Crystal record: ZrRu2N3 (Immm)

ZrRu2N3 was derived from ZrTi2N3 (Immm; itself made from TiN by substitution) by replacing Ti by Ru.

Structure relaxed by PBEsol in the program Quantum ESPRESSO. Relaxed separately: the machine-learned potential MACE-MPA-0.

Computing times, on virtual CPUs of a shared server
Method | k-points | One run
PBEsol (Quantum ESPRESSO) | 13×13×13 | 2.1 min on 8 CPUs
MACE-MPA-0 | n/a | under 1 s on 1 CPU
One run is the wall time to compute the 6-atom cell from scratch, at fixed geometry with those k-points, plus any analysis of its bands, orbitals and charges, which differs between methods.

A machine-learned potential finds that this structure, once disturbed, distorts and gains at least 21 meV per atom. The density of states is a broadened average over interpolated bands, and can be 20% or more from the value at the Fermi level itself.

Formation energy (eV/atom): PBEsol gives −0.349, MACE-MPA-0 gives −0.222
Volume per atom (Å³): PBEsol gives 10.16, MACE-MPA-0 gives 10.55
Density of states at E_F (states/eV per atom): PBEsol gives 0.73

It has no band gap in PBEsol, and the states at the Fermi level are mainly Ru d.

At 0 K, MACE-MPA-0 finds it unstable, with imaginary vibration at the zone centre (down to 171i cm⁻¹).

The crystal is orthorhombic (Immm). Its primitive cell in POSCAR format:
ZrRu2N3
1.0
-3.2546 0 0
0 4.3319 0
1.6273 -2.1659 -4.3232
N Ru Zr
3 2 1
Direct
0.8137 0.3137 0.6274
0.1863 0.6863 0.3726
0.5 0 0
0.8358 0.8358 0.6717
0.1642 0.1642 0.3283
0.5 0.5 0